Monoclinic Mg5Sn2 from first principles

This crystal was modelled from In5Sn2 (C2/m) by replacing In by Mg.

Structure relaxed by PBEsol in the program VASP. Relaxed separately: the machine-learned potential PET-OMAD-S and GAM (VASP).

Computing times, on virtual CPUs of a shared Intel Xeon server
Method | k-points | One run
PBEsol (VASP) | 8×8×5 | 1.8 min on 1 CPU
GAM (VASP) | 8×8×5 | 2.2 min on 1 CPU
PET-OMAD-S | n/a | under 1 s on 1 CPU
One run is the wall time to compute the 7-atom cell from scratch, at fixed geometry with those k-points, plus any analysis of its bands, orbitals and charges, which differs between methods.

In a related crystal, the density of states at E_F still moved on a denser k-mesh. GAM is a nonseparable gradient functional of the Minnesota family, made for molecules, including those with transition metals. The density of states is a broadened average over interpolated bands, and can be 20% or more from the value at the Fermi level itself.

data_Mg5Sn2
_symmetry_space_group_name_H-M 'C2/m'
_symmetry_Int_Tables_number 12
_cell_length_a 10.071
_cell_length_b 4.377
_cell_length_c 7.17
_cell_angle_alpha 90
_cell_angle_beta 95.67
_cell_angle_gamma 90
loop_
_atom_site_label
_atom_site_fract_x
_atom_site_fract_y
_atom_site_fract_z
Mg1 0 0 0
Mg2 0.1385 0 0.4289
Mg3 0.7115 0 0.1409
Sn1 0.4175 0 0.2749

Method | Formation energy (eV/atom) | Volume per atom (Å³) | Bulk modulus (GPa) | Density of states at E_F (states/eV per atom)
PBEsol | −0.139 | 22.47 | n/a | 0.41
PET-OMAD-S | −0.131 | 22.31 | 43 | n/a
GAM | −0.045 | 22.89 | n/a | 0.42

It has no band gap in PBEsol, and the states at the Fermi level are mainly Sn p and Mg s.

At 0 K, PET-OMAD-S finds no imaginary vibration in a supercell of 56 atoms.